Relaxed structures: Zr4CuHg

Films of Zr4CuHg with (101) faces were cut to different thicknesses. Each has the bulk's composition, and bare surfaces. Indices refer to the conventional cell of the ordered crystal (P4/mmm). The in-plane lattice was held at the bulk's, and all atoms relaxed.

The (101) surface of Zr4CuHg (P4/mmm), 6.2 Å film, relaxed in PBE (VASP):
12
Lattice="12.6588 0 0 0 3.2046 0 0 0 18.3173" pbc="T T F"
Zr 1.481 1.602 6.492
Zr 8.038 0 7.031
Hg 11.446 0 7.169
Cu 5.799 1.602 7.947
Zr 3.348 0 8.349
Zr 9.51 1.602 9.01
Zr 0.717 1.602 9.308
Zr 6.879 0 9.968
Cu 4.428 1.602 10.37
Hg 11.44 0 11.148
Zr 2.189 0 11.286
Zr 8.747 1.602 11.826

The (101) surface of Zr4CuHg (P4/mmm), 9.3 Å film, relaxed in PBE (VASP):
18
Lattice="12.6588 0 0 0 3.2046 0 0 0 21.4143" pbc="T T F"
Zr 7.787 0 6.721
Zr 1.722 1.602 6.822
Hg 11.718 0 7.411
Cu 5.573 1.602 7.588
Zr 3.469 0 8.682
Zr 9.387 1.602 8.655
Zr 6.792 0 9.611
Zr 0.924 1.602 9.674
Hg 11.038 0 10.707
Cu 4.709 1.602 10.707
Zr 8.493 1.602 11.741
Zr 2.625 0 11.804
Zr 5.948 0 12.733
Zr 0.03 1.602 12.759
Cu 3.844 1.602 13.826
Hg 10.358 0 14.004
Zr 7.696 1.602 14.592
Zr 1.63 0 14.693

The (101) surface of Zr4CuHg (P4/mmm), 12.4 Å film, relaxed in PBE (VASP):
24
Lattice="12.6588 0 0 0 3.2046 0 0 0 24.5114" pbc="T T F"
Zr 7.76 0 6.706
Zr 1.8 1.602 6.812
Hg 11.756 0 7.386
Cu 5.51 1.602 7.499
Zr 9.395 1.602 8.635
Zr 3.479 0 8.711
Zr 6.768 0 9.576
Zr 0.896 1.602 9.672
Hg 11.063 0 10.738
Cu 4.71 1.602 10.83
Zr 8.51 1.602 11.678
Zr 2.592 0 11.778
Zr 6.014 0 12.733
Zr 0.097 1.602 12.833
Cu 3.897 1.602 13.681
Hg 10.203 0 13.773
Zr 7.71 1.602 14.839
Zr 1.839 0 14.935
Zr 5.128 0 15.8
Zr 11.87 1.602 15.877
Cu 3.097 1.602 17.012
Hg 9.509 0 17.126
Zr 6.806 1.602 17.7
Zr 0.846 0 17.805
